Relaxed structures: Cu5Ga

Biaxial strain was applied to Cu5Ga in the (001) plane. Positive strain is tensile. The atoms and the rest of the lattice relaxed, so that the only stress is the imposed one.

Cu5Ga (Cmmm), relaxed in r2SCAN:
{"group": "Cmmm", "cell": {"a": 3.658, "b": 10.681, "c": 3.662}, "sites": [["Cu", "2a", 0, 0, 0], ["Cu", "4i", 0, 0.3309, 0], ["Cu", "4j", 0, 0.1671, 0.5], ["Ga", "2c", 0, 0.5, 0.5]]}

Cu5Ga (Cmmm), relaxed in r2SCAN+D3(BJ)-ATM:
{"group": "Cmmm", "cell": {"a": 3.645, "b": 10.629, "c": 3.651}, "sites": [["Cu", "2a", 0, 0, 0], ["Cu", "4i", 0, 0.331, 0], ["Cu", "4j", 0, 0.1671, 0.5], ["Ga", "2c", 0, 0.5, 0.5]]}

Cu5Ga (Cmmm), relaxed in HSE06:
{"group": "Cmmm", "cell": {"a": 3.647, "b": 11.087, "c": 3.68}, "sites": [["Cu", "2a", 0, 0, 0], ["Cu", "4i", 0, 0.3311, 0], ["Cu", "4j", 0, 0.1669, 0.5], ["Ga", "2c", 0, 0.5, 0.5]]}

Cu5Ga (Cmmm), relaxed in HSEsol:
{"group": "Cmmm", "cell": {"a": 3.601, "b": 10.916, "c": 3.633}, "sites": [["Cu", "2a", 0, 0, 0], ["Cu", "4i", 0, 0.331, 0], ["Cu", "4j", 0, 0.1668, 0.5], ["Ga", "2c", 0, 0.5, 0.5]]}

Cu5Ga (Cmmm), -1% biaxial strain in the (001) plane, relaxed in r2SCAN:
{"group": "Cmmm", "cell": {"a": 3.622, "b": 10.577, "c": 3.711}, "sites": [["Cu", "2a", 0, 0, 0], ["Cu", "4i", 0, 0.331, 0], ["Cu", "4j", 0, 0.1671, 0.5], ["Ga", "2c", 0, 0.5, 0.5]]}

Cu5Ga (Cmmm), -1% biaxial strain in the (001) plane, relaxed in PBEsol:
{"group": "Cmmm", "cell": {"a": 3.603, "b": 10.558, "c": 3.697}, "sites": [["Cu", "2a", 0, 0, 0], ["Cu", "4i", 0, 0.3309, 0], ["Cu", "4j", 0, 0.1671, 0.5], ["Ga", "2c", 0, 0.5, 0.5]]}

Cu5Ga (Cmmm), -1% biaxial strain in the (001) plane, relaxed in r2SCAN+D3(BJ)-ATM:
{"group": "Cmmm", "cell": {"a": 3.609, "b": 10.522, "c": 3.703}, "sites": [["Cu", "2a", 0, 0, 0], ["Cu", "4i", 0, 0.3311, 0], ["Cu", "4j", 0, 0.1671, 0.5], ["Ga", "2c", 0, 0.5, 0.5]]}

Cu5Ga (Cmmm), -1% biaxial strain in the (001) plane, relaxed in HSE06:
{"group": "Cmmm", "cell": {"a": 3.61, "b": 10.977, "c": 3.734}, "sites": [["Cu", "2a", 0, 0, 0], ["Cu", "4i", 0, 0.3312, 0], ["Cu", "4j", 0, 0.1669, 0.5], ["Ga", "2c", 0, 0.5, 0.5]]}

Cu5Ga (Cmmm), +1% biaxial strain in the (001) plane, relaxed in r2SCAN:
{"group": "Cmmm", "cell": {"a": 3.695, "b": 10.791, "c": 3.614}, "sites": [["Cu", "2a", 0, 0, 0], ["Cu", "4i", 0, 0.3308, 0], ["Cu", "4j", 0, 0.1671, 0.5], ["Ga", "2c", 0, 0.5, 0.5]]}

Cu5Ga (Cmmm), +1% biaxial strain in the (001) plane, relaxed in PBEsol:
{"group": "Cmmm", "cell": {"a": 3.676, "b": 10.772, "c": 3.598}, "sites": [["Cu", "2a", 0, 0, 0], ["Cu", "4i", 0, 0.3306, 0], ["Cu", "4j", 0, 0.167, 0.5], ["Ga", "2c", 0, 0.5, 0.5]]}

Cu5Ga (Cmmm), +1% biaxial strain in the (001) plane, relaxed in r2SCAN+D3(BJ)-ATM:
{"group": "Cmmm", "cell": {"a": 3.681, "b": 10.735, "c": 3.601}, "sites": [["Cu", "2a", 0, 0, 0], ["Cu", "4i", 0, 0.3309, 0], ["Cu", "4j", 0, 0.1671, 0.5], ["Ga", "2c", 0, 0.5, 0.5]]}

Cu5Ga (Cmmm), +1% biaxial strain in the (001) plane, relaxed in HSE06:
{"group": "Cmmm", "cell": {"a": 3.683, "b": 11.199, "c": 3.625}, "sites": [["Cu", "2a", 0, 0, 0], ["Cu", "4i", 0, 0.3311, 0], ["Cu", "4j", 0, 0.1668, 0.5], ["Ga", "2c", 0, 0.5, 0.5]]}

Cu5Ga (Cmmm), +2% biaxial strain in the (001) plane, relaxed in r2SCAN:
{"group": "Cmmm", "cell": {"a": 3.732, "b": 10.898, "c": 3.557}, "sites": [["Cu", "2a", 0, 0, 0], ["Cu", "4i", 0, 0.3307, 0], ["Cu", "4j", 0, 0.167, 0.5], ["Ga", "2c", 0, 0.5, 0.5]]}

Cu5Ga (Cmmm), +2% biaxial strain in the (001) plane, relaxed in PBEsol:
{"group": "Cmmm", "cell": {"a": 3.712, "b": 10.878, "c": 3.544}, "sites": [["Cu", "2a", 0, 0, 0], ["Cu", "4i", 0, 0.3305, 0], ["Cu", "4j", 0, 0.167, 0.5], ["Ga", "2c", 0, 0.5, 0.5]]}

Cu5Ga (Cmmm), +2% biaxial strain in the (001) plane, relaxed in r2SCAN+D3(BJ)-ATM:
{"group": "Cmmm", "cell": {"a": 3.718, "b": 10.841, "c": 3.546}, "sites": [["Cu", "2a", 0, 0, 0], ["Cu", "4i", 0, 0.3307, 0], ["Cu", "4j", 0, 0.167, 0.5], ["Ga", "2c", 0, 0.5, 0.5]]}

Cu5Ga (Cmmm), +2% biaxial strain in the (001) plane, relaxed in HSE06:
{"group": "Cmmm", "cell": {"a": 3.719, "b": 11.31, "c": 3.55}, "sites": [["Cu", "2a", 0, 0, 0], ["Cu", "4i", 0, 0.3308, 0], ["Cu", "4j", 0, 0.1666, 0.5], ["Ga", "2c", 0, 0.5, 0.5]]}

Cu5Ga (Cmmm), +2% biaxial strain in the (001) plane, relaxed in HSEsol:
{"group": "Cmmm", "cell": {"a": 3.673, "b": 11.136, "c": 3.505}, "sites": [["Cu", "2a", 0, 0, 0], ["Cu", "4i", 0, 0.3307, 0], ["Cu", "4j", 0, 0.1666, 0.5], ["Ga", "2c", 0, 0.5, 0.5]]}

Cu5Ga (Cmmm), +2% biaxial strain in the (001) plane, other dimensions held, relaxed in r2SCAN:
{"group": "Cmmm", "cell": {"a": 3.732, "b": 10.898, "c": 3.66}, "sites": [["Cu", "2a", 0, 0, 0], ["Cu", "4i", 0, 0.3306, 0], ["Cu", "4j", 0, 0.1671, 0.5], ["Ga", "2c", 0, 0.5, 0.5]]}

Cu5Ga (Cmmm), +2% biaxial strain in the (001) plane, other dimensions held, relaxed in PBEsol:
{"group": "Cmmm", "cell": {"a": 3.712, "b": 10.878, "c": 3.646}, "sites": [["Cu", "2a", 0, 0, 0], ["Cu", "4i", 0, 0.3304, 0], ["Cu", "4j", 0, 0.167, 0.5], ["Ga", "2c", 0, 0.5, 0.5]]}

Cu5Ga (Cmmm), +2% biaxial strain in the (001) plane, other dimensions held, relaxed in r2SCAN+D3(BJ)-ATM:
{"group": "Cmmm", "cell": {"a": 3.718, "b": 10.841, "c": 3.651}, "sites": [["Cu", "2a", 0, 0, 0], ["Cu", "4i", 0, 0.3307, 0], ["Cu", "4j", 0, 0.1671, 0.5], ["Ga", "2c", 0, 0.5, 0.5]]}

Cu5Ga (Cmmm), +2% biaxial strain in the (001) plane, other dimensions held, relaxed in HSE06:
{"group": "Cmmm", "cell": {"a": 3.719, "b": 11.31, "c": 3.68}, "sites": [["Cu", "2a", 0, 0, 0], ["Cu", "4i", 0, 0.3311, 0], ["Cu", "4j", 0, 0.167, 0.5], ["Ga", "2c", 0, 0.5, 0.5]]}
